Relaxed structures: CuAl6

In CuAl6, every Cu atom was replaced by Ti, Ag or Pt. Each began in the structure of CuAl6, and the atoms and the lattice relaxed within its symmetry.

CuAl6 (C2/m), relaxed in r2SCAN (our DFT code):
{"group": "C2/m", "cell": {"a": 9.365, "b": 2.787, "c": 8.181, "beta": 93.39}, "sites": [["Al", "4i", 0.0784, 0.5, 0.269], ["Al", "4i", 0.1397, 0, 0.5712], ["Al", "4i", 0.1979, 0.5, 0.8654], ["Cu", "2a", 0, 0, 0]]}

CuAl6 (C2/m), relaxed in PBEsol (our DFT code):
{"group": "C2/m", "cell": {"a": 9.431, "b": 2.791, "c": 8.181, "beta": 93.22}, "sites": [["Al", "4i", 0.0792, 0.5, 0.267], ["Al", "4i", 0.1393, 0, 0.5708], ["Al", "4i", 0.1961, 0.5, 0.866], ["Cu", "2a", 0, 0, 0]]}

CuAl6 (C2/m), relaxed in LDA (VASP):
{"group": "C2/m", "cell": {"a": 9.397, "b": 2.769, "c": 8.115, "beta": 93.12}, "sites": [["Al", "4i", 0.0797, 0.5, 0.2658], ["Al", "4i", 0.139, 0, 0.5705], ["Al", "4i", 0.1949, 0.5, 0.8664], ["Cu", "2a", 0, 0, 0]]}

CuAl6 (C2/m), relaxed in BEEF-vdW (VASP):
{"group": "C2/m", "cell": {"a": 9.431, "b": 2.809, "c": 8.28, "beta": 93.67}, "sites": [["Al", "4i", 0.0772, 0.5, 0.2714], ["Al", "4i", 0.1401, 0, 0.5714], ["Al", "4i", 0.2006, 0.5, 0.8643], ["Cu", "2a", 0, 0, 0]]}

CuAl6 (C2/m), relaxed in r2SCAN+SOC (our DFT code):
{"group": "C2/m", "cell": {"a": 9.363, "b": 2.787, "c": 8.18, "beta": 93.38}, "sites": [["Al", "4i", 0.0784, 0.5, 0.269], ["Al", "4i", 0.1397, 0, 0.5713], ["Al", "4i", 0.1979, 0.5, 0.8654], ["Cu", "2a", 0, 0, 0]]}

CuAl6 (C2/m), relaxed in HSE06 (our DFT code) (doubtful: differences from other cells or methods may come from unequal k-meshes, smearings or other settings):
{"group": "C2/m", "cell": {"a": 9.278, "b": 2.845, "c": 8.287, "beta": 93.72}, "sites": [["Al", "4i", 0.0776, 0.5, 0.2714], ["Al", "4i", 0.1401, 0, 0.5725], ["Al", "4i", 0.2005, 0.5, 0.8654], ["Cu", "2a", 0, 0, 0]]}

TiAl6 (C2/m), relaxed in r2SCAN+SOC (our DFT code):
{"group": "C2/m", "cell": {"a": 9.563, "b": 2.838, "c": 8.425, "beta": 98.22}, "sites": [["Al", "4i", 0.0802, 0.5, 0.2814], ["Al", "4i", 0.1398, 0, 0.5714], ["Al", "4i", 0.2078, 0.5, 0.8623], ["Ti", "2a", 0, 0, 0]]}

AgAl6 (C2/m), relaxed in r2SCAN (our DFT code):
{"group": "C2/m", "cell": {"a": 9.307, "b": 2.905, "c": 8.415, "beta": 94.98}, "sites": [["Ag", "2a", 0, 0, 0], ["Al", "4i", 0.0732, 0.5, 0.2893], ["Al", "4i", 0.1432, 0, 0.5732], ["Al", "4i", 0.2125, 0.5, 0.8556]]}

AgAl6 (C2/m), relaxed in PBEsol (our DFT code):
{"group": "C2/m", "cell": {"a": 9.322, "b": 2.916, "c": 8.41, "beta": 94.72}, "sites": [["Ag", "2a", 0, 0, 0], ["Al", "4i", 0.0735, 0.5, 0.2872], ["Al", "4i", 0.1431, 0, 0.5734], ["Al", "4i", 0.2112, 0.5, 0.857]]}

AgAl6 (C2/m), relaxed in BEEF-vdW (VASP):
{"group": "C2/m", "cell": {"a": 9.399, "b": 2.938, "c": 8.487, "beta": 95.12}, "sites": [["Ag", "2a", 0, 0, 0], ["Al", "4i", 0.073, 0.5, 0.2912], ["Al", "4i", 0.1434, 0, 0.5734], ["Al", "4i", 0.2137, 0.5, 0.8546]]}

AgAl6 (C2/m), relaxed in r2SCAN+SOC (our DFT code):
{"group": "C2/m", "cell": {"a": 9.305, "b": 2.904, "c": 8.415, "beta": 94.96}, "sites": [["Ag", "2a", 0, 0, 0], ["Al", "4i", 0.0733, 0.5, 0.2892], ["Al", "4i", 0.1432, 0, 0.5732], ["Al", "4i", 0.2124, 0.5, 0.8556]]}

AgAl6 (C2/m), relaxed in HSE06 (our DFT code) (doubtful: differences from other cells or methods may come from unequal k-meshes, smearings or other settings):
{"group": "C2/m", "cell": {"a": 9.392, "b": 2.896, "c": 8.537, "beta": 94.62}, "sites": [["Ag", "2a", 0, 0, 0], ["Al", "4i", 0.0747, 0.5, 0.2875], ["Al", "4i", 0.1425, 0, 0.5742], ["Al", "4i", 0.211, 0.5, 0.8579]]}

PtAl6 (C2/m), relaxed in PBEsol (our DFT code):
{"group": "C2/m", "cell": {"a": 9.079, "b": 2.909, "c": 8.251, "beta": 95.07}, "sites": [["Al", "4i", 0.0783, 0.5, 0.2755], ["Al", "4i", 0.1411, 0, 0.5745], ["Al", "4i", 0.203, 0.5, 0.8619], ["Pt", "2a", 0, 0, 0]]}

PtAl6 (C2/m), relaxed in LDA (VASP):
{"group": "C2/m", "cell": {"a": 9.011, "b": 2.898, "c": 8.204, "beta": 95.08}, "sites": [["Al", "4i", 0.0783, 0.5, 0.2755], ["Al", "4i", 0.1412, 0, 0.5747], ["Al", "4i", 0.2031, 0.5, 0.8618], ["Pt", "2a", 0, 0, 0]]}

PtAl6 (C2/m), relaxed in BEEF-vdW (VASP):
{"group": "C2/m", "cell": {"a": 9.125, "b": 2.931, "c": 8.299, "beta": 95.18}, "sites": [["Al", "4i", 0.0779, 0.5, 0.2784], ["Al", "4i", 0.1412, 0, 0.5748], ["Al", "4i", 0.2046, 0.5, 0.8606], ["Pt", "2a", 0, 0, 0]]}

PtAl6 (C2/m), relaxed in r2SCAN+SOC (our DFT code):
{"group": "C2/m", "cell": {"a": 9.077, "b": 2.891, "c": 8.244, "beta": 95.2}, "sites": [["Al", "4i", 0.0781, 0.5, 0.2769], ["Al", "4i", 0.1413, 0, 0.5744], ["Al", "4i", 0.2035, 0.5, 0.8612], ["Pt", "2a", 0, 0, 0]]}

PtAl6 (C2/m), relaxed in HSE06 (our DFT code) (doubtful: differences from other cells or methods may come from unequal k-meshes, smearings or other settings):
{"group": "C2/m", "cell": {"a": 9.152, "b": 2.873, "c": 8.326, "beta": 94.81}, "sites": [["Al", "4i", 0.0791, 0.5, 0.2745], ["Al", "4i", 0.1409, 0, 0.5753], ["Al", "4i", 0.2014, 0.5, 0.8622], ["Pt", "2a", 0, 0, 0]]}

AgAl6 (C2/m), held on the lattice of CuAl6, relaxed in r2SCAN (our DFT code):
{"group": "C2/m", "cell": {"a": 9.364, "b": 2.787, "c": 8.18, "beta": 93.39}, "sites": [["Ag", "2a", 0, 0, 0], ["Al", "4i", 0.0736, 0.5, 0.2876], ["Al", "4i", 0.1429, 0, 0.5731], ["Al", "4i", 0.2114, 0.5, 0.8566]]}

AgAl6 (C2/m), held on the lattice of CuAl6, relaxed in PBEsol (our DFT code):
{"group": "C2/m", "cell": {"a": 9.433, "b": 2.791, "c": 8.18, "beta": 93.19}, "sites": [["Ag", "2a", 0, 0, 0], ["Al", "4i", 0.0739, 0.5, 0.2852], ["Al", "4i", 0.1425, 0, 0.5729], ["Al", "4i", 0.21, 0.5, 0.8577]]}

AgAl6 (C2/m), held on the lattice of CuAl6, relaxed in BEEF-vdW (VASP):
{"group": "C2/m", "cell": {"a": 9.43, "b": 2.809, "c": 8.281, "beta": 93.66}, "sites": [["Ag", "2a", 0, 0, 0], ["Al", "4i", 0.0732, 0.5, 0.2897], ["Al", "4i", 0.1434, 0, 0.5738], ["Al", "4i", 0.2133, 0.5, 0.8561]]}

AgAl6 (C2/m), held on the lattice of CuAl6, relaxed in r2SCAN+SOC (our DFT code):
{"group": "C2/m", "cell": {"a": 9.365, "b": 2.787, "c": 8.18, "beta": 93.38}, "sites": [["Ag", "2a", 0, 0, 0], ["Al", "4i", 0.0736, 0.5, 0.2875], ["Al", "4i", 0.1429, 0, 0.5731], ["Al", "4i", 0.2113, 0.5, 0.8566]]}

AgAl6 (C2/m), held on the lattice of CuAl6, relaxed in HSE06 (our DFT code) (doubtful: differences from other cells or methods may come from unequal k-meshes, smearings or other settings):
{"group": "C2/m", "cell": {"a": 9.278, "b": 2.846, "c": 8.281, "beta": 93.65}, "sites": [["Ag", "2a", 0, 0, 0], ["Al", "4i", 0.0748, 0.5, 0.2874], ["Al", "4i", 0.1424, 0, 0.5743], ["Al", "4i", 0.211, 0.5, 0.8576]]}
